Orthorhombic PtGeSi from first principles

PtGeSi was modelled from SnGeSi (Imm2; itself made from Sn by substitution) by replacing Sn by Pt.

How was it computed?
r2SCAN: meta-GGA DFT (our DFT code), gave the structure
HSE06: hybrid DFT (our DFT code), relaxed for itself
PBEsol: plane-wave DFT (our DFT code), relaxed for itself
PET-OMat-S: machine-learned potential, relaxed for itself

Computing times, on virtual CPUs of a shared AMD EPYC server
Method | k-points | One run
r2SCAN (our DFT code) | 11×11×11 | 44 s on 1 CPU
r2SCAN (VASP) | 11×11×11 | not given
PBEsol (our DFT code) | 11×11×11 | 29 s on 1 CPU
OFR2 (VASP) | 11×11×11 | not given
LAK (VASP) | 11×11×11 | not given
HSE06 (our DFT code) | 9×9×9 | 60 s on 2 CPUs
PET-OMat-S | n/a | under 1 s on 1 CPU
One run is the wall time to compute the 3-atom cell from scratch, at fixed geometry with those k-points, plus any analysis of its bands, orbitals and charges, which differs between methods.

The cell's proportions changed by 25% as it relaxed. A machine-learned potential finds that this structure, once disturbed, distorts and gains at least 177 meV per atom. The Fermi velocity is from interpolated bands, which at times puts it 10 to 20% too low. HSE06 tends to make a metal's bands too wide and its moments too large, so a GGA is often nearer to measurement. The density of states is a broadened average over interpolated bands, and can be 20% or more from the value at the Fermi level itself.

Where are the atoms?
{"space_group": "Imm2 (No. 44)", "abc_angstrom": [2.752, 3.191, 11.092], "angles": [90, 90, 90], "sites": [["Si", "2a", 0, 0, 0.978], ["Ge", "2a", 0, 0, 0.6714], ["Pt", "2a", 0, 0, 0.3506]]}

What does the calculation predict?
Property | r2SCAN | HSE06 | PBEsol | PET-OMat-S
Formation energy (eV/atom) | 0.082 | −0.042 | −0.107 | −0.057
Volume per atom (Å³) | 16.23 | 16.24 | 15.84 | 16.72
Density of states at E_F (states/eV per atom) | 0.39 | 0.34 | 0.40 | n/a
Highest phonon at Γ (cm⁻¹) | n/a | 264 | 275 | 244
Mean Fermi velocity (10⁵ m/s) | 9.0 | 9.8 | 8.6 | n/a

It has no band gap in r2SCAN. It has none in HSE06 either.

What is known of its stability?
At 0 K, PBEsol finds it unstable, with imaginary vibration at the zone centre (down to 46i cm⁻¹). In r2SCAN it is unstable against its elements.